Relaxed structures: CaFeF4

Biaxial strain was applied to CaFeF4 in the (001) plane. Positive strain is tensile. Indices refer to the conventional cell of the ordered crystal (I4/mcm). The atoms and the rest of the lattice relaxed, so that the only stress is the imposed one.

CaFeF4 (I4/mcm), spin-polarized, unstable to distortion according to a learned potential, relaxed in PBEsol (VASP):
{"group": "I4/mcm", "cell": {"a": 5.335, "c": 10.626}, "sites": [["Ca", "4a", 0, 0, 0.25], ["F", "16l", 0.1949, 0.3051, 0.1274], ["Fe", "4d", 0, 0.5, 0]]}

CaFeF4 (I4/mcm), -2.4% biaxial strain in the (001) plane, spin-polarized, relaxed in PBEsol (VASP):
{"group": "I4/mcm", "cell": {"a": 5.207, "c": 10.781}, "sites": [["Ca", "4a", 0, 0, 0.25], ["F", "16l", 0.1996, 0.3004, 0.1258], ["Fe", "4d", 0, 0.5, 0]]}

CaFeF4 (I4/mcm), -1.2% biaxial strain in the (001) plane, spin-polarized, relaxed in PBEsol (VASP):
{"group": "I4/mcm", "cell": {"a": 5.271, "c": 10.703}, "sites": [["Ca", "4a", 0, 0, 0.25], ["F", "16l", 0.1972, 0.3028, 0.1266], ["Fe", "4d", 0, 0.5, 0]]}

CaFeF4 (I4/mcm), +1.2% biaxial strain in the (001) plane, spin-polarized, relaxed in PBEsol (VASP):
{"group": "I4/mcm", "cell": {"a": 5.399, "c": 10.548}, "sites": [["Ca", "4a", 0, 0, 0.25], ["F", "16l", 0.1928, 0.3072, 0.1281], ["Fe", "4d", 0, 0.5, 0]]}

CaFeF4 (I4/mcm), +2.4% biaxial strain in the (001) plane, spin-polarized, relaxed in PBEsol (VASP):
{"group": "I4/mcm", "cell": {"a": 5.464, "c": 10.373}, "sites": [["Ca", "4a", 0, 0, 0.25], ["F", "16l", 0.1933, 0.3067, 0.127], ["Fe", "4d", 0, 0.5, 0]]}

CaFeF4 (I4/mcm), +2.4% biaxial strain in the (001) plane, other dimensions held, spin-polarized, relaxed in PBEsol (VASP):
{"group": "I4/mcm", "cell": {"a": 5.464, "c": 10.626}, "sites": [["Ca", "4a", 0, 0, 0.25], ["F", "16l", 0.1822, 0.3177, 0.1297], ["Fe", "4d", 0, 0.5, 0]]}
